Relaxed structures: InGaAs2

Films of InGaAs2 with (010) faces were cut to different thicknesses. Each has the bulk's composition, and bare surfaces. Indices refer to the conventional cell of the ordered crystal (Cm). On the cubic axes of the simpler crystal in which Ga and In aren't told apart, (010) is of the type {110}. The in-plane lattice was held at the bulk's, and all atoms relaxed.

The (010) surface of InGaAs2 (Cm), 4.1 Å film, relaxed in PBEsol (GPAW):
16
Lattice="7.2193 -0.0028 0 -2.3693 13.5739 0 0 0 15.0743" pbc="T T F"
As 3.524 2.476 6.116
As 0.937 5.937 6.143
As -1.45 9.142 6.346
As 3.56 12.474 6.319
In 1.369 3.554 7.129
Ga -1.029 6.893 7.243
In 3.823 0.146 7.259
Ga 3.843 10.271 7.364
Ga 5.028 3.484 7.711
Ga 0.155 0.106 7.831
In 2.639 6.933 7.815
In 0.184 10.341 7.945
As -0.265 2.355 8.729
As 4.745 5.687 8.755
As -0.247 12.724 8.931
As 2.339 9.263 8.958

The (010) surface of InGaAs2 (Cm), 6.2 Å film, relaxed in PBEsol (GPAW):
24
Lattice="7.2193 -0.0028 0 -2.3693 13.5739 0 0 0 17.1486" pbc="T T F"
As 1.087 6.047 6.191
As -1.266 9.235 6.223
As 3.755 2.689 6.282
As 3.835 12.652 6.31
In 3.87 0.14 6.839
In 1.339 3.529 6.839
Ga -1.077 6.899 6.929
Ga 3.868 10.286 6.932
As -0.255 2.329 8.574
Ga 4.623 3.229 8.574
As 4.697 5.751 8.574
In 2.172 6.639 8.574
As 2.321 9.286 8.574
In -0.242 10.016 8.574
As -0.19 12.664 8.574
Ga 4.636 13.381 8.574
Ga -1.077 6.899 10.219
Ga 3.868 10.286 10.217
In 3.87 0.14 10.31
In 1.339 3.529 10.31
As 3.835 12.652 10.839
As 3.755 2.689 10.866
As -1.266 9.235 10.925
As 1.087 6.047 10.957

The (010) surface of InGaAs2 (Cm), 8.3 Å film, relaxed in PBEsol (GPAW):
32
Lattice="7.2193 -0.0028 0 -2.3693 13.5739 0 0 0 19.2228" pbc="T T F"
As 3.757 2.685 6.246
As 1.103 6.051 6.154
As -1.29 9.226 6.202
As 3.799 12.643 6.289
In 3.897 0.178 6.972
In 1.403 3.576 6.95
Ga -0.999 6.938 7.032
Ga 3.909 10.319 7.054
Ga 4.73 3.315 8.431
In 2.321 6.717 8.408
In -0.139 10.068 8.429
Ga 4.697 13.448 8.45
As -0.2 2.365 8.606
As -0.171 12.693 8.628
As 4.798 5.801 8.665
As 2.391 9.337 8.69
As 3.576 2.55 10.533
As 1.013 5.906 10.595
As -1.384 9.152 10.617
As 3.613 12.588 10.558
In 1.045 3.281 10.794
Ga 5.882 6.661 10.773
Ga 3.545 10.102 10.792
In 1.136 13.504 10.815
Ga 0.186 0.151 12.191
Ga 5.093 3.532 12.169
In 2.712 6.965 12.251
In 0.218 10.363 12.273
As 4.984 5.856 12.934
As -0.106 2.439 13.021
As 2.573 9.472 12.977
As -0.081 12.837 13.069

The (010) surface of InGaAs2 (Cm), 10.4 Å film, relaxed in PBEsol (GPAW):
40
Lattice="7.2193 -0.0028 0 -2.3693 13.5739 0 0 0 21.2971" pbc="T T F"
As 1.128 6.078 6.169
As -1.248 9.244 6.202
As 3.797 2.734 6.303
As 3.861 12.675 6.329
In 3.945 0.211 6.928
In 1.414 3.597 6.92
Ga -0.989 6.948 7.006
Ga 3.944 10.333 7.017
As -0.201 2.365 8.543
Ga 4.729 3.32 8.527
In 2.307 6.718 8.462
In -0.126 10.075 8.458
As -0.145 12.699 8.536
Ga 4.724 13.451 8.524
As 4.787 5.808 8.617
As 2.401 9.341 8.617
As 3.629 2.587 10.649
In 1.08 3.3 10.649
As 1.033 5.936 10.649
Ga 5.898 6.706 10.649
As -1.335 9.191 10.649
Ga 3.589 10.13 10.649
As 3.69 12.619 10.649
In 1.198 13.516 10.649
As 4.787 5.808 12.68
As 2.401 9.341 12.68
As -0.201 2.365 12.754
Ga 4.729 3.32 12.77
In 2.307 6.718 12.835
In -0.126 10.075 12.839
As -0.145 12.699 12.761
Ga 4.724 13.451 12.773
Ga -0.989 6.948 14.291
Ga 3.944 10.333 14.28
In 3.945 0.211 14.369
In 1.414 3.597 14.377
As 3.797 2.734 14.994
As 3.861 12.675 14.968
As 1.128 6.078 15.128
As -1.248 9.244 15.095
